Relaxed structures: Ga2O3

Biaxial strain was applied to Ga2O3 in the (001) plane. Positive strain is tensile. The atoms and the rest of the lattice relaxed, so that the only stress is the imposed one.

Ga2O3 (C2/m), -2% biaxial strain in the (001) plane, relaxed in r2SCAN (our DFT code):
{"group": "C2/m", "cell": {"a": 12.01, "b": 2.978, "c": 5.883, "beta": 103.62}, "sites": [["Ga", "4i", 0.0957, 0, 0.3018], ["Ga", "4i", 0.1581, 0.5, 0.8171], ["O", "4i", 0.0055, 0.5, 0.2491], ["O", "4i", 0.1693, 0, 0.6123], ["O", "4i", 0.1717, 0, 0.0604]]}

Ga2O3 (C2/m), -2% biaxial strain in the (001) plane, relaxed in PBEsol (our DFT code):
{"group": "C2/m", "cell": {"a": 12.033, "b": 2.986, "c": 5.889, "beta": 103.56}, "sites": [["Ga", "4i", 0.096, 0, 0.3026], ["Ga", "4i", 0.1581, 0.5, 0.8171], ["O", "4i", 0.0057, 0.5, 0.25], ["O", "4i", 0.1708, 0, 0.613], ["O", "4i", 0.1715, 0, 0.0596]]}

Ga2O3 (C2/m), -2% biaxial strain in the (001) plane, relaxed in LDA (CP2K):
{"group": "C2/m", "cell": {"a": 11.949, "b": 2.974, "c": 5.863, "beta": 103.57}, "sites": [["Ga", "4i", 0.0969, 0, 0.3033], ["Ga", "4i", 0.1581, 0.5, 0.8172], ["O", "4i", 0.0059, 0.5, 0.2512], ["O", "4i", 0.1712, 0, 0.0582], ["O", "4i", 0.1723, 0, 0.6139]]}

Ga2O3 (C2/m), -1% biaxial strain in the (001) plane, relaxed in r2SCAN (our DFT code):
{"group": "C2/m", "cell": {"a": 12.132, "b": 3.009, "c": 5.844, "beta": 103.69}, "sites": [["Ga", "4i", 0.0929, 0, 0.2981], ["Ga", "4i", 0.1585, 0.5, 0.8156], ["O", "4i", 0.0045, 0.5, 0.2461], ["O", "4i", 0.1666, 0, 0.6104], ["O", "4i", 0.1726, 0, 0.062]]}

Ga2O3 (C2/m), -1% biaxial strain in the (001) plane, relaxed in PBEsol (our DFT code):
{"group": "C2/m", "cell": {"a": 12.155, "b": 3.017, "c": 5.848, "beta": 103.63}, "sites": [["Ga", "4i", 0.093, 0, 0.2987], ["Ga", "4i", 0.1585, 0.5, 0.8156], ["O", "4i", 0.0046, 0.5, 0.2465], ["O", "4i", 0.1678, 0, 0.611], ["O", "4i", 0.1724, 0, 0.0613]]}

Ga2O3 (C2/m), -1% biaxial strain in the (001) plane, relaxed in LDA (CP2K):
{"group": "C2/m", "cell": {"a": 12.071, "b": 3.004, "c": 5.82, "beta": 103.62}, "sites": [["Ga", "4i", 0.0937, 0, 0.2993], ["Ga", "4i", 0.1586, 0.5, 0.8156], ["O", "4i", 0.0047, 0.5, 0.2479], ["O", "4i", 0.1695, 0, 0.6117], ["O", "4i", 0.1721, 0, 0.0597]]}

Ga2O3 (C2/m), +1% biaxial strain in the (001) plane, relaxed in r2SCAN (our DFT code):
{"group": "C2/m", "cell": {"a": 12.378, "b": 3.069, "c": 5.777, "beta": 103.95}, "sites": [["Ga", "4i", 0.0886, 0, 0.292], ["Ga", "4i", 0.1588, 0.5, 0.8137], ["O", "4i", 0.0032, 0.5, 0.2421], ["O", "4i", 0.1621, 0, 0.6084], ["O", "4i", 0.174, 0, 0.065]]}

Ga2O3 (C2/m), +1% biaxial strain in the (001) plane, relaxed in PBEsol (our DFT code):
{"group": "C2/m", "cell": {"a": 12.401, "b": 3.078, "c": 5.778, "beta": 103.85}, "sites": [["Ga", "4i", 0.0884, 0, 0.2924], ["Ga", "4i", 0.1588, 0.5, 0.8137], ["O", "4i", 0.0032, 0.5, 0.2423], ["O", "4i", 0.163, 0, 0.6087], ["O", "4i", 0.1739, 0, 0.0643]]}

Ga2O3 (C2/m), +1% biaxial strain in the (001) plane, relaxed in LDA (CP2K):
{"group": "C2/m", "cell": {"a": 12.314, "b": 3.065, "c": 5.748, "beta": 103.86}, "sites": [["Ga", "4i", 0.0889, 0, 0.2924], ["Ga", "4i", 0.159, 0.5, 0.8134], ["O", "4i", 0.0031, 0.5, 0.2427], ["O", "4i", 0.1642, 0, 0.6089], ["O", "4i", 0.1737, 0, 0.0627]]}

Ga2O3 (C2/m), +2% biaxial strain in the (001) plane, relaxed in r2SCAN (our DFT code):
{"group": "C2/m", "cell": {"a": 12.5, "b": 3.1, "c": 5.749, "beta": 104.13}, "sites": [["Ga", "4i", 0.087, 0, 0.2897], ["Ga", "4i", 0.1586, 0.5, 0.8133], ["O", "4i", 0.0029, 0.5, 0.2409], ["O", "4i", 0.1601, 0, 0.6082], ["O", "4i", 0.1745, 0, 0.0666]]}

Ga2O3 (C2/m), +2% biaxial strain in the (001) plane, relaxed in PBEsol (our DFT code):
{"group": "C2/m", "cell": {"a": 12.524, "b": 3.108, "c": 5.75, "beta": 104.05}, "sites": [["Ga", "4i", 0.0868, 0, 0.29], ["Ga", "4i", 0.1587, 0.5, 0.8133], ["O", "4i", 0.0029, 0.5, 0.241], ["O", "4i", 0.1609, 0, 0.6085], ["O", "4i", 0.1745, 0, 0.0659]]}

Ga2O3 (C2/m), +2% biaxial strain in the (001) plane, relaxed in LDA (CP2K):
{"group": "C2/m", "cell": {"a": 12.436, "b": 3.095, "c": 5.718, "beta": 104.04}, "sites": [["Ga", "4i", 0.0871, 0, 0.2898], ["Ga", "4i", 0.1589, 0.5, 0.8129], ["O", "4i", 0.0027, 0.5, 0.2414], ["O", "4i", 0.1621, 0, 0.6085], ["O", "4i", 0.1743, 0, 0.0642]]}

Ga2O3 (C2/m), +2% biaxial strain in the (001) plane, other dimensions held, relaxed in r2SCAN (our DFT code):
{"group": "C2/m", "cell": {"a": 12.5, "b": 3.1, "c": 5.815, "beta": 104.06}, "sites": [["Ga", "4i", 0.088, 0, 0.2916], ["Ga", "4i", 0.1582, 0.5, 0.814], ["O", "4i", 0.0037, 0.5, 0.2411], ["O", "4i", 0.1594, 0, 0.6092], ["O", "4i", 0.1746, 0, 0.067]]}

Ga2O3 (C2/m), +2% biaxial strain in the (001) plane, other dimensions held, relaxed in PBEsol (our DFT code):
{"group": "C2/m", "cell": {"a": 12.524, "b": 3.108, "c": 5.817, "beta": 103.98}, "sites": [["Ga", "4i", 0.0879, 0, 0.2919], ["Ga", "4i", 0.1582, 0.5, 0.8142], ["O", "4i", 0.0038, 0.5, 0.2411], ["O", "4i", 0.1601, 0, 0.6095], ["O", "4i", 0.1745, 0, 0.0663]]}

Ga2O3 (C2/m), +2% biaxial strain in the (001) plane, other dimensions held, relaxed in LDA (CP2K):
{"group": "C2/m", "cell": {"a": 12.436, "b": 3.095, "c": 5.788, "beta": 104.0}, "sites": [["Ga", "4i", 0.0884, 0, 0.2919], ["Ga", "4i", 0.1584, 0.5, 0.814], ["O", "4i", 0.0037, 0.5, 0.2415], ["O", "4i", 0.1613, 0, 0.6098], ["O", "4i", 0.1744, 0, 0.0647]]}
